CoCuGeSi (Pmc21)

The starting structure is that of NiGe (Pnma), with half of the Ge replaced by Si and Ni replaced by equal parts of Co and Cu in one ordered arrangement.

How was it computed?
VASP relaxed the cell in PBEsol, with PBE PAW potentials (Si, Co, Cu, Ge_d), a 500 eV cutoff, Gaussian smearing of 0.1 eV. A copy was also relaxed with the machine-learned potential PET-OMat-S.

Computing times, on virtual CPUs of a shared server
Method | k-points | One run
PBEsol (VASP) | 11×6×7 | 5 min on 2 CPUs
PET-OMat-S | n/a | under 1 s on 1 CPU
One run is the wall time to compute the 8-atom cell from scratch, at fixed geometry with those k-points, plus any analysis of its bands, orbitals and charges, which differs between methods.

The density of states is a broadened average over interpolated bands, and can be 20% or more from the value at the Fermi level itself. The properties listed below are for a state with no moment on Co.

Where are the atoms?
data_CoCuGeSi
_symmetry_space_group_name_H-M 'Pmc21'
_symmetry_Int_Tables_number 26
_cell_length_a 3.402
_cell_length_b 5.722
_cell_length_c 5.283
_cell_angle_alpha 90
_cell_angle_beta 90
_cell_angle_gamma 90
loop_
_atom_site_label
_atom_site_fract_x
_atom_site_fract_y
_atom_site_fract_z
Si1 0 0.3123 0.1787
Co1 0 0.0671 0.5099
Cu1 0.5 0.439 0.493
Ge1 0.5 0.1481 0.8184

What does the calculation predict?
Property | Method and value
Formation energy (eV/atom) | PBEsol gives −0.205, PET-OMat-S gives −0.116
Volume per atom (Å³) | PBEsol gives 12.86, PET-OMat-S gives 13.39
Bulk modulus (GPa) | PET-OMat-S gives 134
Density of states at E_F (states/eV per atom) | PBEsol gives 0.32
Highest phonon at Γ (cm⁻¹) | PBEsol gives 384, PET-OMat-S gives 375

It has no band gap in PBEsol.

What is known of its stability?
At 0 K, PBEsol finds no imaginary vibration at the zone centre.